Relaxed structures: Cu2CdSnS2Se2

In Cu2CdSnS2Se2, a fraction x of the Se atoms was replaced by Te. Every composition used one cell of 8 atoms with 2 of these sites, and the atoms and the lattice relaxed.

Cu2CdSnS2TeSe (P1), relaxed in PBEsol:
8
Lattice="6.3313 -2.8875 0.0262 6.3164 2.8548 0.0172 -2.589 -0.0014 5.1663" pbc="T T T"
Cd 6.229 2.756 0.029
Se 4.2 -1.402 0.595
Cu 8.777 0.031 1.57
S 7.058 1.417 2.029
Sn 5.021 0.105 2.54
S 2.985 1.4 3.138
Cu 1.37 -0.094 3.701
Te 5.883 -1.43 4.649

Cu2CdSnS2TeSe (P1), relaxed in HSE06:
8
Lattice="6.3821 -2.9266 0.0251 6.3731 2.9062 0 -2.6189 -0.0184 5.241" pbc="T T T"
Cd 6.289 2.806 0.015
Se 4.271 -1.391 0.637
Cu 8.854 0.045 1.571
S 7.035 1.414 2.036
Sn 5.059 0.082 2.579
S 3.076 1.398 3.169
Cu 1.372 -0.093 3.745
Te 5.895 -1.443 4.68

Cu2CdSnS2Te2 (C2), relaxed in PBEsol:
{"group": "C2", "cell": {"a": 12.857, "b": 5.833, "c": 5.878, "beta": 116.21}, "sites": [["Cd", "2a", 0, 0.9724, 0], ["Cu", "4c", 0.25, 0.996, 0.6968], ["S", "4c", 0.1389, 0.7495, 0.3896], ["Sn", "2b", 0, 0.5336, 0.5], ["Te", "4c", 0.1478, 0.2556, 0.8919]]}

Cu2CdSnS2Te2 (C2), relaxed in HSE06:
{"group": "C2", "cell": {"a": 12.955, "b": 5.933, "c": 5.952, "beta": 116.1}, "sites": [["Cd", "2a", 0, 0.9732, 0], ["Cu", "4c", 0.2497, 0.9981, 0.6968], ["S", "4c", 0.1325, 0.7461, 0.3899], ["Sn", "2b", 0, 0.5276, 0.5], ["Te", "4c", 0.1446, 0.2596, 0.8874]]}
